Computed properties of LaScH2I4 (C2/m)

This crystal was modelled from LaHBr2 (P63/mmc) by replacing Br by I, then replacing 50% of the La by Sc in an ordered pattern.

The geometry is from HSE06+D3 (VASP, 520 eV cutoff) under symmetry constraints. Values from r2SCAN+D3(BJ) (our DFT code) and the machine-learned potential PET-MAD-S 1.6+D3(BJ) follow a separate relaxation.

Computing times, on virtual CPUs of a shared AMD EPYC server
Method | k-points | One run
HSE06+D3 (VASP) | 3×3×3 | not given
r2SCAN+D3(BJ) (our DFT code) | 6×6×6 | 2.6 min on 2 CPUs
TPSS (VASP) | 6×6×6 | not given
TASK (VASP) | 6×6×6 | not given
B3LYP (our DFT code) | 3×3×3 | 60 s on 4 CPUs
PET-MAD-S 1.6+D3(BJ) | n/a | under 1 s on 1 CPU
One run is the wall time to compute the 16-atom cell from scratch, at fixed geometry with those k-points, plus any analysis of its bands, orbitals and charges, which differs between methods. Semilocal runs correct the energies, forces and stresses of HSE06+D3 (VASP) for a coarse k-mesh, and a single run's time leaves them out.

Spin-orbit coupling is left out of the properties listed below, though the crystal holds I. The formation energy's elemental references include the I2 molecule. HSE06+D3 (VASP): In tests on layered crystals, this functional mostly had a layer's own lattice within 1%, but put the layers 2 to 3% too far apart. The HSE06+D3 k-mesh is coarse, which can put its gap about 0.1 eV off.

The crystal is monoclinic (C2/m). Its primitive cell in POSCAR format:
LaScH2I4
1.0
-4.0018 0 0
0 6.9397 -0.0025
2.0009 -3.4654 -15.7258
H I Sc La
4 8 2 2
Direct
0.875 0.1755 0.75
0.375 0.7265 0.7499
0.125 0.7735 0.2501
0.625 0.3245 0.25
0.6926 0.0105 0.3851
0.1907 0.5401 0.3814
0.3093 0.9599 0.6186
0.8074 0.4895 0.6149
0.4409 0.0917 0.8818
0.9422 0.6242 0.8843
0.5578 0.8758 0.1157
0.0591 0.4083 0.1182
0.875 0.8759 0.75
0.625 0.6241 0.25
0.3749 0.371 0.7498
0.1251 0.129 0.2502

At 0 K, PET-MAD-S 1.6+D3(BJ) finds no imaginary vibration in a supercell of 64 atoms. Its HSE06+D3 energy of mixing from LaHI2 and ScHI2 in the P63/mmc structure is +31 meV/atom.

Property | HSE06+D3 | r2SCAN+D3(BJ) | PET-MAD-S 1.6+D3(BJ)
Band gap (eV) | 3.21 | 2.60 | n/a
Formation energy (eV/atom) | n/a | −1.487 | −1.496
Volume per atom (Å³) | 27.30 | 26.94 | 26.68
Bulk modulus (GPa) | n/a | n/a | 25

In HSE06+D3 the gap is indirect.